Crystal record: HfTa2CN2 (P-3m1)

HfTa2CN2 was derived from HfNb2CN2 (P-3m1; itself made from NbN by substitution) by replacing Nb by Ta.

VASP relaxed the cell in PBEsol, with PBE PAW potentials (C, N, Hf_pv, Ta_pv), a 520 eV cutoff, Gaussian smearing of 0.1 eV. A copy was also relaxed with the machine-learned potential MACE-MPA-0.

Computing times, on virtual CPUs of a shared server
Method | k-points | One run
PBEsol (VASP) | 13×13×5 | 97 s on 1 CPU
MACE-MPA-0 | n/a | under 1 s on 1 CPU
One run is the wall time to compute the 6-atom cell from scratch, at fixed geometry with those k-points, plus any analysis of its bands, orbitals and charges, which differs between methods.

The density of states is a broadened average over interpolated bands, and can be 20% or more from the value at the Fermi level itself. The formation energy's elemental references include diamond-cubic C.

The crystal is trigonal (P-3m1). Its primitive cell in POSCAR format:
HfTa2CN2
1.0
1.5724 -2.7234 0
1.5724 2.7234 0
0 0 7.6642
C N Ta Hf
1 2 2 1
Direct
0 0 0
0.3333 0.6667 0.6677
0.6667 0.3333 0.3323
0.3333 0.6667 0.159
0.6667 0.3333 0.841
0 0 0.5

At 0 K, MACE-MPA-0 finds no imaginary vibration in a supercell of 24 atoms.

Property | PBEsol | MACE-MPA-0
Formation energy (eV/atom) | −1.268 | −1.203
Volume per atom (Å³) | 10.94 | 11.21
Bulk modulus (GPa) | n/a | 300
Density of states at E_F (states/eV per atom) | 0.35 | n/a

It has no band gap in PBEsol, and the states at the Fermi level are mainly Ta d and Hf d.